Relaxed structures: Na2LiCa6N3Se3

Biaxial strain was applied to Na2LiCa6N3Se3 in the (100) plane. Positive strain is tensile. Indices refer to the conventional cell of the ordered crystal (C2/m). The atoms and the rest of the lattice relaxed, so that the only stress is the imposed one.

Na2LiCa6N3Se3 (C2/m), relaxed in PBEsol (Quantum ESPRESSO):
{"group": "C2/m", "cell": {"a": 10.978, "b": 6.682, "c": 7.97, "beta": 94.56}, "sites": [["Ca", "4f", 0.25, 0.25, 0.5], ["Ca", "8j", 0.0654, 0.2489, 0.8175], ["Li", "2d", 0, 0.5, 0.5], ["N", "2a", 0, 0, 0], ["N", "4i", 0.1507, 0.5, 0.6517], ["Na", "4i", 0.1878, 0, 0.1429], ["Se", "2c", 0, 0, 0.5], ["Se", "4i", 0.1717, 0.5, 0.1662]]}

Na2LiCa6N3Se3 (C2/m), -1.5% biaxial strain in the (100) plane, relaxed in r2SCAN (VASP):
{"group": "C2/m", "cell": {"a": 11.143, "b": 6.646, "c": 7.913, "beta": 95.07}, "sites": [["Ca", "4f", 0.25, 0.25, 0.5], ["Ca", "8j", 0.0668, 0.2495, 0.8191], ["Li", "2d", 0, 0.5, 0.5], ["N", "2a", 0, 0, 0], ["N", "4i", 0.1509, 0.5, 0.651], ["Na", "4i", 0.1868, 0, 0.1443], ["Se", "2c", 0, 0, 0.5], ["Se", "4i", 0.1717, 0.5, 0.1623]]}

Na2LiCa6N3Se3 (C2/m), -1.5% biaxial strain in the (100) plane, relaxed in PBEsol (Quantum ESPRESSO):
{"group": "C2/m", "cell": {"a": 11.074, "b": 6.582, "c": 7.851, "beta": 94.81}, "sites": [["Ca", "4f", 0.25, 0.25, 0.5], ["Ca", "8j", 0.0661, 0.2496, 0.8183], ["Li", "2d", 0, 0.5, 0.5], ["N", "2a", 0, 0, 0], ["N", "4i", 0.1508, 0.5, 0.651], ["Na", "4i", 0.1868, 0, 0.1439], ["Se", "2c", 0, 0, 0.5], ["Se", "4i", 0.171, 0.5, 0.1645]]}

Na2LiCa6N3Se3 (C2/m), +1.5% biaxial strain in the (100) plane, relaxed in r2SCAN (VASP):
{"group": "C2/m", "cell": {"a": 10.958, "b": 6.848, "c": 8.154, "beta": 94.67}, "sites": [["Ca", "4f", 0.25, 0.25, 0.5], ["Ca", "8j", 0.0655, 0.2481, 0.8178], ["Li", "2d", 0, 0.5, 0.5], ["N", "2a", 0, 0, 0], ["N", "4i", 0.1507, 0.5, 0.6521], ["Na", "4i", 0.1887, 0, 0.142], ["Se", "2c", 0, 0, 0.5], ["Se", "4i", 0.1728, 0.5, 0.165]]}

Na2LiCa6N3Se3 (C2/m), +1.5% biaxial strain in the (100) plane, relaxed in PBEsol (Quantum ESPRESSO):
{"group": "C2/m", "cell": {"a": 10.886, "b": 6.782, "c": 8.09, "beta": 94.33}, "sites": [["Ca", "4f", 0.25, 0.25, 0.5], ["Ca", "8j", 0.0645, 0.2481, 0.8165], ["Li", "2d", 0, 0.5, 0.5], ["N", "2a", 0, 0, 0], ["N", "4i", 0.1504, 0.5, 0.6524], ["Na", "4i", 0.189, 0, 0.1414], ["Se", "2c", 0, 0, 0.5], ["Se", "4i", 0.1725, 0.5, 0.1686]]}

Na2LiCa6N3Se3 (C2/m), +3% biaxial strain in the (100) plane, relaxed in r2SCAN (VASP) (doubtful: the differences between the cells may be largely numerical noise or rounding):
{"group": "C2/m", "cell": {"a": 10.874, "b": 6.949, "c": 8.275, "beta": 94.5}, "sites": [["Ca", "4f", 0.25, 0.25, 0.5], ["Ca", "8j", 0.0645, 0.2473, 0.8167], ["Li", "2d", 0, 0.5, 0.5], ["N", "2a", 0, 0, 0], ["N", "4i", 0.1505, 0.5, 0.6528], ["Na", "4i", 0.1899, 0, 0.1399], ["Se", "2c", 0, 0, 0.5], ["Se", "4i", 0.1735, 0.5, 0.1672]]}

Na2LiCa6N3Se3 (C2/m), +3% biaxial strain in the (100) plane, relaxed in PBEsol (Quantum ESPRESSO):
{"group": "C2/m", "cell": {"a": 10.799, "b": 6.883, "c": 8.21, "beta": 94.1}, "sites": [["Ca", "4f", 0.25, 0.25, 0.5], ["Ca", "8j", 0.0631, 0.2471, 0.8149], ["Li", "2d", 0, 0.5, 0.5], ["N", "2a", 0, 0, 0], ["N", "4i", 0.1501, 0.5, 0.6532], ["Na", "4i", 0.1908, 0, 0.139], ["Se", "2c", 0, 0, 0.5], ["Se", "4i", 0.1737, 0.5, 0.1721]]}

Na2LiCa6N3Se3 (C2/m), +3% biaxial strain in the (100) plane, other dimensions held, relaxed in r2SCAN (VASP):
{"group": "C2/m", "cell": {"a": 11.05, "b": 6.949, "c": 8.275, "beta": 95.0}, "sites": [["Ca", "4f", 0.25, 0.25, 0.5], ["Ca", "8j", 0.064, 0.2477, 0.8165], ["Li", "2d", 0, 0.5, 0.5], ["N", "2a", 0, 0, 0], ["N", "4i", 0.1504, 0.5, 0.6526], ["Na", "4i", 0.1905, 0, 0.1388], ["Se", "2c", 0, 0, 0.5], ["Se", "4i", 0.1727, 0.5, 0.1668]]}

Na2LiCa6N3Se3 (C2/m), +3% biaxial strain in the (100) plane, other dimensions held, relaxed in PBEsol (Quantum ESPRESSO):
{"group": "C2/m", "cell": {"a": 10.98, "b": 6.883, "c": 8.21, "beta": 94.7}, "sites": [["Ca", "4f", 0.25, 0.25, 0.5], ["Ca", "8j", 0.0635, 0.2477, 0.8155], ["Li", "2d", 0, 0.5, 0.5], ["N", "2a", 0, 0, 0], ["N", "4i", 0.1502, 0.5, 0.6529], ["Na", "4i", 0.19, 0, 0.1396], ["Se", "2c", 0, 0, 0.5], ["Se", "4i", 0.1724, 0.5, 0.1705]]}
